Relaxed structures: Cs2KIrBr6

In Cs2KIrBr6, one Ir atom in 4 was replaced by As, Pd or Pb. All runs used one cell of 40 atoms, in which the atoms and the lattice relaxed.

Cs2KIrBr6 (Fm-3m), relaxed in r2SCAN (VASP):
{"group": "Fm-3m", "cell": {"a": 11.221}, "sites": [["Br", "24e", 0, 0, 0.2768], ["Cs", "8c", 0.25, 0.25, 0.25], ["Ir", "4b", 0, 0, 0.5], ["K", "4a", 0, 0, 0]]}

Cs2KIrBr6 (Fm-3m), relaxed in PBEsol (Quantum ESPRESSO):
{"group": "Fm-3m", "cell": {"a": 11.071}, "sites": [["Br", "24e", 0, 0, 0.2764], ["Cs", "8c", 0.25, 0.25, 0.25], ["Ir", "4b", 0, 0, 0.5], ["K", "4a", 0, 0, 0]]}

As substituting for Ir in Cs2KIrBr6 (Fm-3m), 1 in 4, relaxed in r2SCAN (VASP):
40
Lattice="-0.0775 -11.2734 0.035 -11.3096 -0.0773 -0.0786 -0.0788 0.0352 -11.2995" pbc="T T T"
Br -11.359 -3.173 -11.345
Br -3.22 0.005 -11.285
Br -8.922 -5.742 -11.204
Br -5.812 -8.784 -11.045
Br -0.283 -5.631 -8.785
Br -5.787 -0.268 -8.85
Cs -8.623 -2.82 -8.652
Cs -8.75 -8.561 -8.589
Cs -2.983 -8.419 -8.458
Cs -2.843 -2.71 -8.536
Br -5.482 -5.269 -8.279
Br -0.158 -11.182 -8.131
Br -6.076 -8.247 -6.091
Br -8.336 -5.287 -5.888
Br -8.846 -0.29 -5.772
K -11.385 -5.699 -5.717
As -5.73 -5.66 -5.678
Br -0.263 -2.481 -5.733
Ir -11.346 -0.062 -5.735
K -5.691 -0.023 -5.696
Br -2.614 -11.03 -5.585
Br -11.197 -8.839 -5.624
Br -3.125 -6.033 -5.468
Br -5.384 -3.073 -5.265
Br -11.302 -0.138 -3.226
Br -5.978 -6.05 -3.078
Cs -8.477 -2.901 -2.899
Cs -8.618 -8.61 -2.82
Cs -2.71 -2.759 -2.767
Cs -2.838 -8.5 -2.704
Br -11.177 -5.689 -2.571
Br -5.673 -11.051 -2.507
Br -5.648 -2.536 -0.311
Br -2.539 -5.578 -0.152
Br -8.24 -11.325 -0.072
Ir -11.346 -5.716 -0.068
K -11.307 -0.079 -0.085
Br -0.101 -8.147 -0.012
K -5.691 -5.678 -0.028
Ir -5.652 -0.041 -0.046

As substituting for Ir in Cs2KIrBr6 (Fm-3m), 1 in 4, relaxed in PBEsol (Quantum ESPRESSO):
40
Lattice="-0.1282 -11.1354 0.0318 -11.1676 -0.1282 -0.0933 -0.0933 0.0318 -11.155" pbc="T T T"
Br -11.125 -3.193 -11.174
Br -8.87 -5.87 -10.891
Br -5.89 -8.72 -10.768
Br -5.676 -0.437 -8.756
Br -0.511 -5.623 -8.688
Cs -8.482 -2.881 -8.625
Cs -2.781 -2.69 -8.625
Cs -8.811 -8.626 -8.445
Cs -3.091 -8.334 -8.302
Br -5.359 -5.12 -8.178
Br -0.415 -10.909 -8.016
Br -6.114 -8.161 -6.158
Br -8.261 -5.137 -5.866
Br -8.761 -0.461 -5.923
Br -0.41 -2.434 -5.798
K -11.276 -5.682 -5.661
Ir -11.212 -0.114 -5.677
As -5.692 -5.618 -5.615
K -5.628 -0.05 -5.631
Br -10.974 -8.802 -5.431
Br -3.123 -6.099 -5.363
Br -2.623 -10.775 -5.307
Br -5.27 -3.076 -5.072
Br -10.969 -0.328 -3.213
Br -6.025 -6.116 -3.052
Cs -8.293 -2.902 -2.927
Cs -2.573 -2.61 -2.784
Cs -8.603 -8.546 -2.605
Cs -2.902 -8.355 -2.605
Br -5.708 -10.799 -2.473
Br -10.872 -5.613 -2.542
Br -5.494 -2.516 -0.462
Br -2.513 -5.366 -0.339
Br -0.259 -8.043 -0.055
Ir -11.229 -5.698 -0.084
Br -8.062 -0.165 -0.067
K -11.165 -0.13 -0.1
Ir -5.581 -0.066 -0.053
Br -3.228 -11.103 -0.008
K -5.645 -5.634 -0.037

Pd substituting for Ir in Cs2KIrBr6 (Fm-3m), 1 in 4, spin-polarized, relaxed in r2SCAN (VASP):
{"group": "Pm-3m", "cell": {"a": 11.239}, "sites": [["Br", "6e", 0, 0, 0.2771], ["Br", "6f", 0.2728, 0.5, 0.5], ["Br", "12h", 0, 0.2229, 0.5], ["Cs", "8g", 0.2498, 0.2498, 0.2498], ["Ir", "3d", 0, 0, 0.5], ["K", "1a", 0, 0, 0], ["K", "3c", 0, 0.5, 0.5], ["Pd", "1b", 0.5, 0.5, 0.5]]}

Pd substituting for Ir in Cs2KIrBr6 (Fm-3m), 1 in 4, spin-polarized, relaxed in PBEsol (Quantum ESPRESSO):
{"group": "Pm-3m", "cell": {"a": 11.089}, "sites": [["Br", "6e", 0, 0, 0.2766], ["Br", "6f", 0.2723, 0.5, 0.5], ["Br", "12h", 0, 0.2233, 0.5], ["Cs", "8g", 0.2496, 0.2496, 0.2496], ["Ir", "3d", 0, 0, 0.5], ["K", "1a", 0, 0, 0], ["K", "3c", 0, 0.5, 0.5], ["Pd", "1b", 0.5, 0.5, 0.5]]}
